Relaxed structures: MgGeO3

A uniaxial stress strained MgGeO3 along [001]. Positive strain is tensile. Indices refer to the conventional cell of the ordered crystal (Pnma). The atoms and the rest of the lattice relaxed, so that the only stress is the imposed one.

MgGeO3 (Pnma), -3% uniaxial strain along [001], relaxed in PBEsol (VASP):
{"group": "Pnma", "cell": {"a": 5.177, "b": 7.312, "c": 4.814}, "sites": [["Ge", "4b", 0, 0, 0.5], ["Mg", "4c", 0.0663, 0.25, 0.9783], ["O", "4c", 0.053, 0.75, 0.6253], ["O", "8d", 0.1947, 0.5664, 0.1871]]}

MgGeO3 (Pnma), -3% uniaxial strain along [001], relaxed in PBE+D3 (CP2K):
{"group": "Pnma", "cell": {"a": 5.24, "b": 7.401, "c": 4.879}, "sites": [["Ge", "4b", 0, 0, 0.5], ["Mg", "4c", 0.0668, 0.25, 0.977], ["O", "4c", 0.0543, 0.75, 0.6267], ["O", "8d", 0.1945, 0.5671, 0.1877]]}

MgGeO3 (Pnma), -1.5% uniaxial strain along [001], relaxed in PBEsol (VASP):
{"group": "Pnma", "cell": {"a": 5.16, "b": 7.28, "c": 4.888}, "sites": [["Ge", "4b", 0, 0, 0.5], ["Mg", "4c", 0.063, 0.25, 0.9814], ["O", "4c", 0.0536, 0.75, 0.624], ["O", "8d", 0.1944, 0.5653, 0.1876]]}

MgGeO3 (Pnma), -1.5% uniaxial strain along [001], relaxed in PBE+D3 (CP2K):
{"group": "Pnma", "cell": {"a": 5.225, "b": 7.366, "c": 4.954}, "sites": [["Ge", "4b", 0, 0, 0.5], ["Mg", "4c", 0.0632, 0.25, 0.9816], ["O", "4c", 0.0553, 0.75, 0.6252], ["O", "8d", 0.1942, 0.5659, 0.1878]]}

MgGeO3 (Pnma), +1.5% uniaxial strain along [001], relaxed in PBEsol (VASP):
{"group": "Pnma", "cell": {"a": 5.126, "b": 7.226, "c": 5.037}, "sites": [["Ge", "4b", 0, 0, 0.5], ["Mg", "4c", 0.0561, 0.25, 0.9877], ["O", "4c", 0.0548, 0.75, 0.6207], ["O", "8d", 0.1933, 0.5629, 0.1875]]}

MgGeO3 (Pnma), +3% uniaxial strain along [001], relaxed in PBEsol (VASP):
{"group": "Pnma", "cell": {"a": 5.108, "b": 7.203, "c": 5.112}, "sites": [["Ge", "4b", 0, 0, 0.5], ["Mg", "4c", 0.0524, 0.25, 0.9914], ["O", "4c", 0.0553, 0.75, 0.6185], ["O", "8d", 0.1923, 0.5614, 0.1866]]}

MgGeO3 (Pnma), +3% uniaxial strain along [001], other dimensions held, relaxed in PBEsol (VASP):
{"group": "Pnma", "cell": {"a": 5.143, "b": 7.251, "c": 5.112}, "sites": [["Ge", "4b", 0, 0, 0.5], ["Mg", "4c", 0.0527, 0.25, 0.9905], ["O", "4c", 0.0553, 0.75, 0.6184], ["O", "8d", 0.1931, 0.5617, 0.1872]]}
